Relaxed structures: SmOF

Films of SmOF with (0001) faces were cut to different thicknesses. Each has the bulk's composition, and bare surfaces. The in-plane lattice was held at the bulk's, and all atoms relaxed.

SmOF (R-3m), spin-polarized, relaxed in r2SCAN:
{"group": "R-3m", "cell": {"a": 3.9, "c": 19.42}, "sites": [["F", "6c", 0, 0, 0.3719], ["O", "6c", 0, 0, 0.1223], ["Sm", "6c", 0, 0, 0.2417]]}

The (0001) surface of SmOF (R-3m), 6.4 Å film, spin-polarized, relaxed in PBEsol:
6
Lattice="3.8717 0 0 -1.9358 3.353 0 0 0 17.7483" pbc="T T F"
O 0 2.235 6.563
Sm 0 0 7.145
F 1.936 1.118 8.192
F 0 0 9.556
Sm 1.936 1.118 10.604
O 0 2.235 11.185

The (0001) surface of SmOF (R-3m), 6.4 Å film, spin-polarized, relaxed in r2SCAN:
6
Lattice="3.8989 0 0 -1.9494 3.3765 0 0 0 17.7483" pbc="T T F"
O 0 2.251 6.568
Sm 0 0 7.137
F 1.949 1.126 8.195
F 0 0 9.553
Sm 1.949 1.126 10.611
O 0 2.251 11.18

The (0001) surface of SmOF (R-3m), 12.8 Å film, spin-polarized, relaxed in PBEsol:
12
Lattice="3.8717 0 0 -1.9358 3.353 0 0 0 24.1625" pbc="T T F"
O 0 2.235 6.56
Sm 0 0 7.146
F 1.936 1.118 8.174
F 0 0 9.59
Sm 1.936 1.118 10.638
O 0 2.235 11.244
O 1.936 1.118 12.918
Sm 0 2.235 13.525
F 0 0 14.572
F 0 2.235 15.989
Sm 0 0 17.017
O 1.936 1.118 17.603

The (0001) surface of SmOF (R-3m), 12.8 Å film, spin-polarized, relaxed in r2SCAN:
12
Lattice="3.8989 0 0 -1.9494 3.3765 0 0 0 24.1625" pbc="T T F"
O 0 2.251 6.553
Sm 0 0 7.124
F 1.949 1.126 8.171
F 0 0 9.567
Sm 1.949 1.126 10.626
O 0 2.251 11.222
O 1.949 1.126 12.94
Sm 0 2.251 13.537
F 0 0 14.596
F 0 2.251 15.991
Sm 0 0 17.039
O 1.949 1.126 17.609
